Relaxed structures: CoNiCuAl3

Biaxial strain was applied to CoNiCuAl3 in the (010) plane. Positive strain is tensile. Indices refer to the conventional cell of the ordered crystal (Pm). The atoms and the rest of the lattice relaxed, so that the only stress is the imposed one.

CoNiCuAl3 (Pm), -0.75% biaxial strain in the (010) plane, spin-polarized, relaxed in PBEsol (VASP):
{"group": "Pm", "cell": {"a": 6.438, "b": 2.896, "c": 8.105, "beta": 109.22}, "sites": [["Al", "1b", 0.0083, 0.5, 0.7514], ["Al", "1b", 0.324, 0.5, 0.5855], ["Al", "1b", 0.3347, 0.5, 0.0782], ["Al", "1b", 0.6691, 0.5, 0.9239], ["Al", "1b", 0.6758, 0.5, 0.411], ["Al", "1b", 0.9884, 0.5, 0.2499], ["Co", "1a", 0.6619, 0, 0.1647], ["Co", "1a", 0.9996, 0, 0.502], ["Cu", "1a", 0.331, 0, 0.332], ["Cu", "1a", 0.6684, 0, 0.6658], ["Ni", "1a", 0.0011, 0, 0.0019], ["Ni", "1a", 0.3379, 0, 0.8336]]}

CoNiCuAl3 (Pm), -1.5% biaxial strain in the (010) plane, spin-polarized, relaxed in PBEsol (VASP):
{"group": "Pm", "cell": {"a": 6.389, "b": 2.926, "c": 8.044, "beta": 109.22}, "sites": [["Al", "1b", 0.008, 0.5, 0.7511], ["Al", "1b", 0.325, 0.5, 0.5858], ["Al", "1b", 0.3341, 0.5, 0.0784], ["Al", "1b", 0.6684, 0.5, 0.9237], ["Al", "1b", 0.6761, 0.5, 0.4114], ["Al", "1b", 0.9888, 0.5, 0.2495], ["Co", "1a", 0.0008, 0, 0.5018], ["Co", "1a", 0.6616, 0, 0.165], ["Cu", "1a", 0.3311, 0, 0.3322], ["Cu", "1a", 0.669, 0, 0.6663], ["Ni", "1a", 0.0003, 0, 0.0011], ["Ni", "1a", 0.337, 0, 0.8337]]}

CoNiCuAl3 (Pm), -2.25% biaxial strain in the (010) plane, spin-polarized, relaxed in PBEsol (VASP):
{"group": "Pm", "cell": {"a": 6.34, "b": 2.957, "c": 7.983, "beta": 109.22}, "sites": [["Al", "1b", 0.0076, 0.5, 0.7509], ["Al", "1b", 0.3256, 0.5, 0.5859], ["Al", "1b", 0.3337, 0.5, 0.0786], ["Al", "1b", 0.6678, 0.5, 0.9235], ["Al", "1b", 0.6762, 0.5, 0.4118], ["Al", "1b", 0.9892, 0.5, 0.2492], ["Co", "1a", 0.0016, 0, 0.5017], ["Co", "1a", 0.6616, 0, 0.1651], ["Cu", "1a", 0.3314, 0, 0.3323], ["Cu", "1a", 0.6693, 0, 0.6665], ["Ni", "1a", 0.3362, 0, 0.8338], ["Ni", "1a", 0.9997, 0, 0.0007]]}

CoNiCuAl3 (Pm), -2.25% biaxial strain in the (010) plane, other dimensions held, spin-polarized, relaxed in PBEsol (VASP):
{"group": "Pm", "cell": {"a": 6.34, "b": 2.867, "c": 7.983, "beta": 109.22}, "sites": [["Al", "1b", 0.0075, 0.5, 0.7513], ["Al", "1b", 0.325, 0.5, 0.5854], ["Al", "1b", 0.3344, 0.5, 0.0787], ["Al", "1b", 0.6687, 0.5, 0.9232], ["Al", "1b", 0.6751, 0.5, 0.4114], ["Al", "1b", 0.9893, 0.5, 0.2499], ["Co", "1a", 0.6623, 0, 0.1648], ["Co", "1a", 0, 0, 0.502], ["Cu", "1a", 0.3311, 0, 0.3322], ["Cu", "1a", 0.6685, 0, 0.6659], ["Ni", "1a", 0.0009, 0, 0.0017], ["Ni", "1a", 0.3372, 0, 0.8336]]}
